Relaxed structures: Ba2LaNbO6

A uniaxial stress strained Ba2LaNbO6 along [010]. Positive strain is tensile. The atoms and the rest of the lattice relaxed, so that the only stress is the imposed one.

Ba2LaNbO6 (C2/m), -3% uniaxial strain along [010], relaxed in HSE06 (VASP):
{"group": "C2/m", "cell": {"a": 10.543, "b": 5.893, "c": 6.219, "beta": 125.04}, "sites": [["Ba", "4i", 0.2445, 0, 0.7383], ["La", "2a", 0, 0, 0], ["Nb", "2d", 0, 0.5, 0.5], ["O", "4i", 0.2253, 0.5, 0.7973], ["O", "8j", 0.041, 0.2649, 0.3188]]}

Ba2LaNbO6 (C2/m), -3% uniaxial strain along [010], relaxed in PBEsol (VASP):
{"group": "C2/m", "cell": {"a": 10.475, "b": 5.856, "c": 6.206, "beta": 124.97}, "sites": [["Ba", "4i", 0.245, 0, 0.738], ["La", "2a", 0, 0, 0], ["Nb", "2d", 0, 0.5, 0.5], ["O", "4i", 0.2258, 0.5, 0.8035], ["O", "8j", 0.0449, 0.2633, 0.3222]]}

Ba2LaNbO6 (C2/m), -3% uniaxial strain along [010], relaxed in r2SCAN (VASP):
{"group": "C2/m", "cell": {"a": 10.576, "b": 5.906, "c": 6.244, "beta": 125.1}, "sites": [["Ba", "4i", 0.2451, 0, 0.7397], ["La", "2a", 0, 0, 0], ["Nb", "2d", 0, 0.5, 0.5], ["O", "4i", 0.2258, 0.5, 0.7982], ["O", "8j", 0.0411, 0.2644, 0.3186]]}

Ba2LaNbO6 (C2/m), -1.5% uniaxial strain along [010], relaxed in HSE06 (VASP):
{"group": "C2/m", "cell": {"a": 10.516, "b": 5.984, "c": 6.18, "beta": 125.07}, "sites": [["Ba", "4i", 0.246, 0, 0.7392], ["La", "2a", 0, 0, 0], ["Nb", "2d", 0, 0.5, 0.5], ["O", "4i", 0.2256, 0.5, 0.7977], ["O", "8j", 0.0405, 0.267, 0.317]]}

Ba2LaNbO6 (C2/m), -1.5% uniaxial strain along [010], relaxed in PBEsol (VASP):
{"group": "C2/m", "cell": {"a": 10.451, "b": 5.947, "c": 6.168, "beta": 125.01}, "sites": [["Ba", "4i", 0.2461, 0, 0.7384], ["La", "2a", 0, 0, 0], ["Nb", "2d", 0, 0.5, 0.5], ["O", "4i", 0.2262, 0.5, 0.8039], ["O", "8j", 0.0443, 0.2654, 0.3204]]}

Ba2LaNbO6 (C2/m), -1.5% uniaxial strain along [010], relaxed in r2SCAN (VASP):
{"group": "C2/m", "cell": {"a": 10.55, "b": 5.998, "c": 6.206, "beta": 125.13}, "sites": [["Ba", "4i", 0.2464, 0, 0.7403], ["La", "2a", 0, 0, 0], ["Nb", "2d", 0, 0.5, 0.5], ["O", "4i", 0.2261, 0.5, 0.7985], ["O", "8j", 0.0405, 0.2665, 0.3167]]}

Ba2LaNbO6 (C2/m), +1.5% uniaxial strain along [010], relaxed in HSE06 (VASP):
{"group": "C2/m", "cell": {"a": 10.471, "b": 6.166, "c": 6.104, "beta": 125.12}, "sites": [["Ba", "4i", 0.2498, 0, 0.7416], ["La", "2a", 0, 0, 0], ["Nb", "2d", 0, 0.5, 0.5], ["O", "4i", 0.2263, 0.5, 0.7979], ["O", "8j", 0.039, 0.2714, 0.3126]]}

Ba2LaNbO6 (C2/m), +1.5% uniaxial strain along [010], relaxed in PBEsol (VASP):
{"group": "C2/m", "cell": {"a": 10.41, "b": 6.128, "c": 6.091, "beta": 125.07}, "sites": [["Ba", "4i", 0.2491, 0, 0.7397], ["La", "2a", 0, 0, 0], ["Nb", "2d", 0, 0.5, 0.5], ["O", "4i", 0.2269, 0.5, 0.8043], ["O", "8j", 0.0429, 0.2696, 0.3162]]}

Ba2LaNbO6 (C2/m), +1.5% uniaxial strain along [010], relaxed in r2SCAN (VASP):
{"group": "C2/m", "cell": {"a": 10.505, "b": 6.18, "c": 6.129, "beta": 125.17}, "sites": [["Ba", "4i", 0.2496, 0, 0.742], ["La", "2a", 0, 0, 0], ["Nb", "2d", 0, 0.5, 0.5], ["O", "4i", 0.2269, 0.5, 0.7984], ["O", "8j", 0.039, 0.2707, 0.3123]]}

Ba2LaNbO6 (C2/m), +3% uniaxial strain along [010], relaxed in HSE06 (VASP):
{"group": "C2/m", "cell": {"a": 10.454, "b": 6.257, "c": 6.066, "beta": 125.14}, "sites": [["Ba", "4i", 0.2478, 0.5, 0.2565], ["La", "2a", 0, 0, 0], ["Nb", "2d", 0, 0.5, 0.5], ["O", "4i", 0.2267, 0.5, 0.7975], ["O", "8j", 0.038, 0.2737, 0.3099]]}

Ba2LaNbO6 (C2/m), +3% uniaxial strain along [010], relaxed in PBEsol (VASP):
{"group": "C2/m", "cell": {"a": 10.395, "b": 6.218, "c": 6.052, "beta": 125.09}, "sites": [["Ba", "4i", 0.249, 0.5, 0.2592], ["La", "2a", 0, 0, 0], ["Nb", "2d", 0, 0.5, 0.5], ["O", "4i", 0.2274, 0.5, 0.8042], ["O", "8j", 0.0419, 0.2718, 0.3137]]}

Ba2LaNbO6 (C2/m), +3% uniaxial strain along [010], relaxed in r2SCAN (VASP):
{"group": "C2/m", "cell": {"a": 10.486, "b": 6.272, "c": 6.091, "beta": 125.18}, "sites": [["Ba", "4i", 0.2484, 0.5, 0.2566], ["La", "2a", 0, 0, 0], ["Nb", "2d", 0, 0.5, 0.5], ["O", "4i", 0.2273, 0.5, 0.798], ["O", "8j", 0.038, 0.2729, 0.3097]]}

Ba2LaNbO6 (C2/m), +3% uniaxial strain along [010], other dimensions held, relaxed in HSE06 (VASP):
{"group": "C2/m", "cell": {"a": 10.492, "b": 6.257, "c": 6.142, "beta": 125.1}, "sites": [["Ba", "4i", 0.2493, 0.5, 0.2581], ["La", "2a", 0, 0, 0], ["Nb", "2d", 0, 0.5, 0.5], ["O", "4i", 0.2263, 0.5, 0.7956], ["O", "8j", 0.0379, 0.2729, 0.3112]]}

Ba2LaNbO6 (C2/m), +3% uniaxial strain along [010], other dimensions held, relaxed in PBEsol (VASP):
{"group": "C2/m", "cell": {"a": 10.429, "b": 6.218, "c": 6.13, "beta": 125.04}, "sites": [["Ba", "4i", 0.2496, 0, 0.7393], ["La", "2a", 0, 0, 0], ["Nb", "2d", 0, 0.5, 0.5], ["O", "4i", 0.2269, 0.5, 0.8024], ["O", "8j", 0.0419, 0.271, 0.315]]}

Ba2LaNbO6 (C2/m), +3% uniaxial strain along [010], other dimensions held, relaxed in r2SCAN (VASP):
{"group": "C2/m", "cell": {"a": 10.524, "b": 6.272, "c": 6.168, "beta": 125.14}, "sites": [["Ba", "4i", 0.2499, 0.5, 0.2581], ["La", "2a", 0, 0, 0], ["Nb", "2d", 0, 0.5, 0.5], ["O", "4i", 0.2269, 0.5, 0.7964], ["O", "8j", 0.038, 0.2722, 0.3111]]}
